Orthorhombic NaPBr4 from first principles

This crystal was derived from NaBF4 (Cmcm) by replacing F by Br, then replacing B by P.

VASP relaxed the cell in PBE+D3(BJ), with PBE PAW potentials (Na_pv, P, Br), a 520 eV cutoff, Gaussian smearing of 0.02 eV.

Computing times, on virtual CPUs of a shared server
Method | k-points | One run
PBE+D3(BJ) (VASP) | 4×4×3 | 3.5 min on 1 CPU
One run is the wall time to compute the 12-atom cell from scratch, at fixed geometry with those k-points, plus any analysis of its bands, orbitals and charges, which differs between methods.

A machine-learned potential finds that this structure, once disturbed, distorts and gains at least 122 meV per atom. The formation energy's elemental references include the Br2 molecule and orthorhombic P. In PBE+D3(BJ), the conduction edge lies off the points of symmetry and was only roughly located, which at times puts the electron mass 10% or more off.

Property | PBE+D3(BJ)
Band gap (eV) | 1.45
Formation energy (eV/atom) | −0.779
Volume per atom (Å³) | 32.77
Harmonic-mean electron mass (m_e) | 1.264
Harmonic-mean hole mass (m_e) | 1.48

In PBE+D3(BJ) the gap is indirect; the valence edge is mainly Br p; the conduction edge is mainly P p and Br p. The machine-learned potential PET-OMAD-S+D3(BJ) has no result, as it relaxes the crystal to another structure.

The crystal is orthorhombic (Cmcm). Its primitive cell in extended XYZ format, in Å:
12
Lattice="0 -3.8884 4.9247 0 3.8884 4.9247 -10.2667 0 0" pbc="T T T"
P -2.567 3.129 4.925
P -7.7 -3.129 4.925
Br -4.588 1.648 4.925
Br -9.721 -1.648 4.925
Br -0.545 1.648 4.925
Br -5.679 -1.648 4.925
Br -7.7 -0.739 1.844
Br -2.567 0.739 8.006
Br -7.7 -0.739 8.006
Br -2.567 0.739 1.844
Na -2.567 -0.636 4.925
Na -7.7 0.636 4.925

Na has 8 Br at 3.05 to 3.37 Å; P has 4 Br at 2.38 to 2.51 Å.